Relaxed structures: LiCaMgSiN3

In LiCaMgSiN3, a fraction x of the Ca atoms was replaced by Sr. Every composition used one cell of 14 atoms with 2 of these sites, and the atoms and the lattice relaxed.

LiCaMgSiN3 (C2/m), relaxed in PBEsol (VASP):
{"group": "C2/m", "cell": {"a": 5.543, "b": 9.803, "c": 5.986, "beta": 97.06}, "sites": [["Ca", "4g", 0, 0.1803, 0], ["Li", "4i", 0.1759, 0, 0.4079], ["Mg", "4h", 0, 0.2667, 0.5], ["N", "4i", 0.1928, 0.5, 0.8889], ["N", "8j", 0.2488, 0.3542, 0.3095], ["Si", "4i", 0.1308, 0.5, 0.1784]]}

LiCaMgSiN3 (C2/m), relaxed in r2SCAN (VASP):
{"group": "C2/m", "cell": {"a": 5.552, "b": 9.821, "c": 5.983, "beta": 97.05}, "sites": [["Ca", "4g", 0, 0.1809, 0], ["Li", "4i", 0.1805, 0, 0.4104], ["Mg", "4h", 0, 0.2646, 0.5], ["N", "4i", 0.1917, 0.5, 0.8898], ["N", "8j", 0.2461, 0.355, 0.311], ["Si", "4i", 0.1299, 0.5, 0.1787]]}

Li2SrCaMg2Si2N6 (C2), relaxed in r2SCAN (VASP):
{"group": "C2", "cell": {"a": 5.637, "b": 9.909, "c": 6.053, "beta": 97.4}, "sites": [["Ca", "2a", 0, 0.8258, 0], ["Li", "4c", 0.193, 0.9982, 0.414], ["Mg", "2b", 0, 0.2616, 0.5], ["Mg", "2b", 0, 0.7387, 0.5], ["N", "4c", 0.1888, 0.4932, 0.8941], ["N", "4c", 0.2357, 0.6438, 0.315], ["N", "4c", 0.2443, 0.3569, 0.3181], ["Si", "4c", 0.1275, 0.499, 0.1807], ["Sr", "2a", 0, 0.1918, 0]]}

Li2SrCaMg2Si2N6 (C2), relaxed in r2SCAN-L (VASP):
{"group": "C2", "cell": {"a": 5.637, "b": 9.897, "c": 6.045, "beta": 97.05}, "sites": [["Ca", "2a", 0, 0.8268, 0], ["Li", "4c", 0.2033, 0.9997, 0.4168], ["Mg", "2b", 0, 0.2592, 0.5], ["Mg", "2b", 0, 0.7412, 0.5], ["N", "4c", 0.1895, 0.4927, 0.8939], ["N", "4c", 0.2335, 0.6438, 0.3151], ["N", "4c", 0.242, 0.3561, 0.3177], ["Si", "4c", 0.1267, 0.4987, 0.1806], ["Sr", "2a", 0, 0.1909, 0]]}

LiSrMgSiN3 (C2/m), relaxed in r2SCAN (VASP):
{"group": "C2/m", "cell": {"a": 5.736, "b": 9.944, "c": 6.118, "beta": 97.87}, "sites": [["Li", "4i", 0.203, 0, 0.4155], ["Mg", "4h", 0, 0.2593, 0.5], ["N", "4i", 0.1849, 0.5, 0.8973], ["N", "8j", 0.2352, 0.3572, 0.3209], ["Si", "4i", 0.126, 0.5, 0.1822], ["Sr", "4g", 0, 0.1868, 0]]}

LiSrMgSiN3 (C2/m), relaxed in HSE06 (VASP):
{"group": "C2/m", "cell": {"a": 5.738, "b": 9.928, "c": 6.106, "beta": 97.83}, "sites": [["Li", "4i", 0.2046, 0, 0.4179], ["Mg", "4h", 0, 0.2592, 0.5], ["N", "4i", 0.1844, 0.5, 0.897], ["N", "8j", 0.2349, 0.3572, 0.32], ["Si", "4i", 0.1258, 0.5, 0.1814], ["Sr", "4g", 0, 0.186, 0]]}
